Relaxed structures: Rb2NaTlF6

One point defect at a time was put into Rb2NaTlF6: Tl-on-Rb antisite; Tl vacancy. The perfect cell has 40 atoms. Its lattice was held, and the atoms relaxed.

Rb2NaTlF6 (Fm-3m), relaxed in r2SCAN+D3(BJ):
{"group": "Fm-3m", "cell": {"a": 8.75}, "sites": [["F", "24e", 0, 0, 0.2535], ["Na", "4a", 0, 0, 0], ["Rb", "8c", 0.25, 0.25, 0.25], ["Tl", "4b", 0, 0, 0.5]]}

A neutral Tl-on-Rb antisite in Rb2NaTlF6 (Fm-3m), 40-atom cell, relaxed in r2SCAN:
{"group": "P-43m", "cell": {"a": 8.795}, "sites": [["F", "12i", 0.0045, 0.2501, 0.2501], ["F", "12i", 0.2498, 0.2498, 0.4961], ["Na", "4e", 0.2499, 0.2499, 0.7501], ["Rb", "1a", 0, 0, 0], ["Rb", "3c", 0, 0.5, 0.5], ["Rb", "3d", 0, 0, 0.5], ["Tl", "1b", 0.5, 0.5, 0.5], ["Tl", "4e", 0.2503, 0.2503, 0.2503]]}

A neutral Tl-on-Rb antisite in Rb2NaTlF6 (Fm-3m), 40-atom cell, relaxed in PBEsol:
{"group": "P-43m", "cell": {"a": 8.824}, "sites": [["F", "12i", 0.005, 0.2502, 0.2502], ["F", "12i", 0.2501, 0.2501, 0.4956], ["Na", "4e", 0.25, 0.25, 0.75], ["Rb", "1a", 0, 0, 0], ["Rb", "3c", 0, 0.5, 0.5], ["Rb", "3d", 0, 0, 0.5], ["Tl", "1b", 0.5, 0.5, 0.5], ["Tl", "4e", 0.2504, 0.2504, 0.2504]]}

A neutral Tl-on-Rb antisite in Rb2NaTlF6 (Fm-3m), 40-atom cell, relaxed in r2SCAN+D3(BJ):
{"group": "P-43m", "cell": {"a": 8.75}, "sites": [["F", "12i", 0.0037, 0.2501, 0.2501], ["F", "12i", 0.2497, 0.2497, 0.4969], ["Na", "4e", 0.2499, 0.2499, 0.7501], ["Rb", "1a", 0, 0, 0], ["Rb", "3c", 0, 0.5, 0.5], ["Rb", "3d", 0, 0, 0.5], ["Tl", "1b", 0.5, 0.5, 0.5], ["Tl", "4e", 0.2503, 0.2503, 0.2503]]}

A neutral Tl vacancy in Rb2NaTlF6 (Fm-3m), 40-atom cell, spin-polarized, relaxed in r2SCAN (doubtful: the cell's symmetry or starting geometry may have kept it from a lower structure):
{"group": "Pm-3m", "cell": {"a": 8.795}, "sites": [["F", "6e", 0, 0, 0.2568], ["F", "6f", 0.2571, 0.5, 0.5], ["F", "12h", 0, 0.2475, 0.5], ["Na", "1a", 0, 0, 0], ["Na", "3c", 0, 0.5, 0.5], ["Rb", "8g", 0.2596, 0.2596, 0.2596], ["Tl", "3d", 0, 0, 0.5]]}

A neutral Tl vacancy in Rb2NaTlF6 (Fm-3m), 40-atom cell, spin-polarized, relaxed in PBEsol (doubtful: the cell's symmetry or starting geometry may have kept it from a lower structure):
{"group": "Pm-3m", "cell": {"a": 8.824}, "sites": [["F", "6e", 0, 0, 0.2584], ["F", "6f", 0.251, 0.5, 0.5], ["F", "12h", 0, 0.2457, 0.5], ["Na", "1a", 0, 0, 0], ["Na", "3c", 0, 0.5, 0.5], ["Rb", "8g", 0.2677, 0.2677, 0.2677], ["Tl", "3d", 0, 0, 0.5]]}

A neutral Tl vacancy in Rb2NaTlF6 (Fm-3m), 40-atom cell, spin-polarized, relaxed in r2SCAN+D3(BJ) (doubtful: the cell's symmetry or starting geometry may have kept it from a lower structure):
{"group": "Pm-3m", "cell": {"a": 8.75}, "sites": [["F", "6e", 0, 0, 0.256], ["F", "6f", 0.2584, 0.5, 0.5], ["F", "12h", 0, 0.2482, 0.5], ["Na", "1a", 0, 0, 0], ["Na", "3c", 0, 0.5, 0.5], ["Rb", "8g", 0.2596, 0.2596, 0.2596], ["Tl", "3d", 0, 0, 0.5]]}
